Crystal record: Pt8Pd3Au (C2/m)

Pt8Pd3Au was built from Pt2Pd (I4/mmm) by replacing 25% of the Pd by Au in an ordered pattern.

We optimised the atoms and lattice with plane-wave PBEsol, keeping the symmetry. For comparison we relaxed it with the machine-learned potential MACE-MPA-0 and r2SCAN.

Computing times, on virtual CPUs of a shared AMD EPYC server
Method | k-points | One run
PBEsol | 6×6×5 | 81 s on 1 CPU
r2SCAN | 6×6×5 | 65 s on 1 CPU
MACE-MPA-0 | n/a | under 1 s on 1 CPU
One run is the wall time to compute the 12-atom cell from scratch, at fixed geometry with those k-points, plus any analysis of its bands, orbitals and charges, which differs between methods.

The density of states is a broadened average over interpolated bands, and can be 20% or more from the value at the Fermi level itself.

The crystal is monoclinic (C2/m). Its primitive cell in POSCAR format:
Pt8Pd3Au
1.0
-5.5202 -0.0107 -0.0004
0.0107 5.5202 0.0004
1.3823 1.3823 -5.9225
Au Pd Pt
1 3 8
Direct
0 0 0
0 0.5 0
0.5 0 0
0.5 0.5 0
0.3346 0.6654 0.3323
0.3353 0.1679 0.3346
0.8321 0.6647 0.3346
0.8324 0.1676 0.3353
0.1679 0.3353 0.6654
0.1676 0.8324 0.6647
0.6654 0.3346 0.6677
0.6647 0.8321 0.6654

Property | PBEsol | MACE-MPA-0 | r2SCAN
Formation energy (eV/atom) | −0.007 | −0.005 | −0.011
Volume per atom (Å³) | 15.04 | 15.78 | 15.34
Bulk modulus (GPa) | 256 | 211 | 238
Density of states within 0.4 eV of E_F (states/eV per atom) | 1.45 | n/a | 1.39
Shear modulus (GPa) | 66 | 53 | 55
Debye temperature from elasticity (K) | 252 | 228 | 232

It has no band gap in PBEsol, and the states at the Fermi level are mainly Pt d and Pd d.

At 0 K, PBEsol finds no imaginary vibration at the zone centre.